Relaxed structures: CsRb3Cu2P2

In CsRb3Cu2P2, one Cs atom in 4 was replaced by K or Ba. All runs used one cell of 32 atoms, in which the atoms and the lattice relaxed.

CsRb3Cu2P2 (Pm), relaxed in r2SCAN:
{"group": "Pm", "cell": {"a": 6.24, "b": 6.074, "c": 6.77, "beta": 109.46}, "sites": [["Cs", "1a", 0.9841, 0, 0.0101], ["Cu", "2c", 0.5289, 0.2511, 0.1887], ["P", "1a", 0.724, 0, 0.4184], ["P", "1b", 0.3291, 0.5, 0.9601], ["Rb", "1a", 0.3299, 0, 0.6857], ["Rb", "1b", 0.0637, 0.5, 0.3588], ["Rb", "1b", 0.724, 0.5, 0.6843]]}

CsRb3Cu2P2 (Pm), relaxed in PBEsol:
{"group": "Pm", "cell": {"a": 6.219, "b": 5.957, "c": 6.629, "beta": 108.99}, "sites": [["Cs", "1a", 0.9888, 0, 0.0078], ["Cu", "2c", 0.5288, 0.2496, 0.1881], ["P", "1a", 0.7334, 0, 0.4207], ["P", "1b", 0.3206, 0.5, 0.9598], ["Rb", "1a", 0.3344, 0, 0.6815], ["Rb", "1b", 0.0586, 0.5, 0.3602], ["Rb", "1b", 0.7194, 0.5, 0.6887]]}

K substituting for Cs in CsRb3Cu2P2 (Pm), 1 in 4, relaxed in r2SCAN:
32
Lattice="-4.2536 6.0393 -6.1945 4.2536 6.0393 6.1945 8.3965 0 -6.3318" pbc="T T T"
P 4.681 6.039 -8.877
Cu 5.472 4.462 -7.501
Cu 5.472 7.617 -7.501
Cs 2.141 6.039 -6.321
P 6.291 2.944 -6.082
P 6.291 9.135 -6.082
Rb 9.561 2.971 -4.493
Rb 9.561 9.108 -4.493
Rb 3.216 3.013 -4.312
Rb 5.608 6.039 -4.349
Rb 3.216 9.065 -4.312
Rb -0.698 6.039 -4.222
P 8.839 6.039 -2.755
P 2.584 6.039 -2.641
Rb 6.773 3.056 -2.357
Rb 6.773 9.023 -2.357
Rb 0.374 2.993 -2.281
Rb 0.374 9.086 -2.281
Cu 9.723 4.6 -1.303
Cu 9.723 7.479 -1.303
Cu 3.393 4.534 -1.213
Cu 3.393 7.544 -1.213
Cu 3.31 1.526 -1.135
Cu 3.31 10.553 -1.135
K 12.591 6.039 -0.186
Cs 0.075 6.039 -0.078
Cs 6.4 6.039 -0.077
P 4.266 3.039 0.184
P 4.266 9.039 0.184
Rb 3.505 6.039 1.986
Rb 9.85 6.039 1.96
P 6.648 6.039 3.731

K substituting for Cs in CsRb3Cu2P2 (Pm), 1 in 4, relaxed in PBEsol:
32
Lattice="-4.2392 5.9375 -6.1305 4.2392 5.9375 6.1305 8.3049 0 -6.2229" pbc="T T T"
P 4.58 5.937 -8.766
Cu 5.398 4.393 -7.385
Cu 5.398 7.482 -7.385
Cs 2.091 5.937 -6.226
P 6.244 2.903 -5.966
P 6.244 8.972 -5.966
Rb 9.483 2.924 -4.413
Rb 9.483 8.951 -4.413
Rb 3.19 2.962 -4.261
Rb 5.526 5.937 -4.251
Rb 3.19 8.913 -4.261
Rb -0.723 5.937 -4.167
P 8.736 5.937 -2.698
P 2.512 5.937 -2.612
Rb 6.72 2.998 -2.303
Rb 6.72 8.877 -2.303
Rb 0.373 2.95 -2.248
Rb 0.373 8.925 -2.248
Cu 3.356 4.465 -1.183
Cu 9.633 4.516 -1.247
Cu 3.356 7.41 -1.183
Cu 9.633 7.359 -1.247
Cu 3.289 1.494 -1.118
Cu 3.289 10.381 -1.118
Cs 0.051 5.937 -0.064
Cs 6.334 5.937 -0.054
K 12.483 5.937 -0.147
P 4.259 2.988 0.203
P 4.259 8.887 0.203
Rb 3.471 5.937 1.98
Rb 9.761 5.937 1.976
P 6.591 5.937 3.676

Ba substituting for Cs in CsRb3Cu2P2 (Pm), 1 in 4, relaxed in r2SCAN:
32
Lattice="-4.5052 5.9489 -6.0938 4.5052 5.9489 6.0938 8.6002 0 -6.0196" pbc="T T T"
P 4.755 5.949 -8.528
Cu 5.606 4.335 -7.187
Cu 5.606 7.563 -7.187
Cs 2.069 5.949 -6.128
P 6.568 2.824 -5.812
P 6.568 9.074 -5.812
Rb 3.348 3.006 -4.265
Rb 3.348 8.892 -4.265
Rb -0.792 5.949 -4.079
Rb 5.719 5.949 -4.048
P 2.586 5.949 -2.553
P 9.044 5.949 -2.513
Rb 0.441 3.012 -2.315
Rb 7.112 2.995 -2.267
Rb 0.441 8.886 -2.315
Rb 7.112 8.902 -2.267
Cu 3.504 4.456 -1.173
Cu 3.504 7.442 -1.173
Cu 10.064 4.59 -1.067
Cu 10.064 7.308 -1.067
Cu 3.308 1.492 -1.031
Cu 3.308 10.405 -1.031
Cs 0.024 5.949 -0.061
Cs 6.504 5.949 0.031
P 4.497 2.96 0.146
P 4.497 8.937 0.146
Ba 12.838 5.949 0.256
Rb 1.403 2.997 1.773
Rb 1.403 8.901 1.773
Rb 3.592 5.949 2.027
Rb 9.837 5.949 2.342
P 6.632 5.949 3.896

Ba substituting for Cs in CsRb3Cu2P2 (Pm), 1 in 4, relaxed in PBEsol:
32
Lattice="-4.4779 5.8722 -6.0223 4.4779 5.8722 6.0223 8.5191 0 -5.9277" pbc="T T T"
P 4.657 5.872 -8.459
Cu 5.547 4.321 -7.092
Cu 5.547 7.424 -7.092
Cs 2.027 5.872 -6.04
P 6.508 2.812 -5.728
P 6.508 8.932 -5.728
Rb 3.323 2.977 -4.21
Rb 3.323 8.767 -4.21
Rb -0.812 5.872 -4.023
Rb 5.645 5.872 -3.966
P 2.527 5.872 -2.522
P 8.96 5.872 -2.481
Rb 0.448 2.972 -2.277
Rb 0.448 8.772 -2.277
Rb 7.062 2.948 -2.222
Rb 7.062 8.796 -2.222
Cu 3.478 4.412 -1.142
Cu 3.478 7.333 -1.142
Cu 3.295 1.474 -1.006
Cu 9.974 4.521 -1.039
Cu 9.974 7.224 -1.039
Cu 3.295 10.27 -1.006
Cs 0.011 5.872 -0.051
Cs 6.448 5.872 0.045
P 4.497 2.929 0.161
P 4.497 8.816 0.161
Ba 12.699 5.872 0.268
Rb 1.419 2.958 1.731
Rb 1.419 8.787 1.731
Rb 3.568 5.872 2.015
Rb 9.727 5.872 2.343
P 6.565 5.872 3.869
